Relaxed structures: Pd2Ga

Films of Pd2Ga with (010) faces were cut to different thicknesses. Each has the bulk's composition, and bare surfaces. The in-plane lattice was held at the bulk's, and all atoms relaxed.

Pd2Ga (Pnma), relaxed in PBE (VASP):
{"group": "Pnma", "cell": {"a": 5.582, "b": 4.101, "c": 7.887}, "sites": [["Ga", "4c", 0.2044, 0.75, 0.3921], ["Pd", "4c", 0.0422, 0.75, 0.7087], ["Pd", "4c", 0.1643, 0.75, 0.0661]]}

The (010) surface of Pd2Ga (Pnma), 4.1 Å film, relaxed in PBE (VASP):
12
Lattice="7.8875 0 0 0 5.5824 0 0 0 15.0503" pbc="T T F"
Ga 7.192 1.731 6.498
Pd 4.574 1.907 6.517
Pd 1.685 2.641 6.549
Ga 4.639 4.523 6.498
Pd 7.257 4.698 6.517
Pd 2.259 5.432 6.549
Pd 5.629 0.151 8.502
Pd 0.63 0.884 8.533
Pd 6.203 2.942 8.502
Pd 3.314 3.676 8.533
Ga 3.249 1.06 8.552
Ga 0.695 3.851 8.552

The (010) surface of Pd2Ga (Pnma), 6.2 Å film, relaxed in PBE (VASP):
18
Lattice="7.8875 0 0 0 5.5824 0 0 0 17.1007" pbc="T T F"
Ga 7.14 1.71 6.453
Pd 4.567 1.852 6.539
Ga 4.691 4.501 6.453
Pd 7.264 4.643 6.539
Pd 1.652 2.56 6.589
Pd 2.292 5.351 6.589
Pd 5.595 0.186 8.55
Pd 0.473 0.861 8.55
Ga 3.067 1.162 8.55
Pd 6.236 2.977 8.55
Pd 3.471 3.652 8.55
Ga 0.877 3.953 8.55
Pd 1.652 2.56 10.511
Pd 2.292 5.351 10.511
Ga 7.14 1.71 10.647
Pd 4.567 1.852 10.562
Ga 4.691 4.501 10.647
Pd 7.264 4.643 10.562

The (010) surface of Pd2Ga (Pnma), 8.2 Å film, relaxed in PBE (VASP):
24
Lattice="7.8875 0 0 0 5.5824 0 0 0 19.151" pbc="T T F"
Ga 7.19 1.827 6.467
Pd 4.632 1.942 6.545
Ga 4.642 4.618 6.467
Pd 7.199 4.733 6.545
Pd 1.733 2.594 6.563
Pd 2.211 5.385 6.563
Ga 3.084 1.178 8.48
Ga 0.86 3.969 8.48
Pd 5.565 0.221 8.619
Pd 0.473 0.925 8.557
Pd 6.266 3.012 8.619
Pd 3.47 3.717 8.557
Pd 1.621 2.57 10.532
Pd 2.322 5.361 10.532
Pd 4.417 1.866 10.594
Pd 7.414 4.657 10.594
Ga 7.027 1.613 10.671
Ga 4.804 4.404 10.671
Pd 5.677 0.197 12.588
Pd 0.688 0.849 12.606
Pd 6.154 2.988 12.588
Pd 3.256 3.64 12.606
Ga 3.246 0.964 12.684
Ga 0.698 3.755 12.684
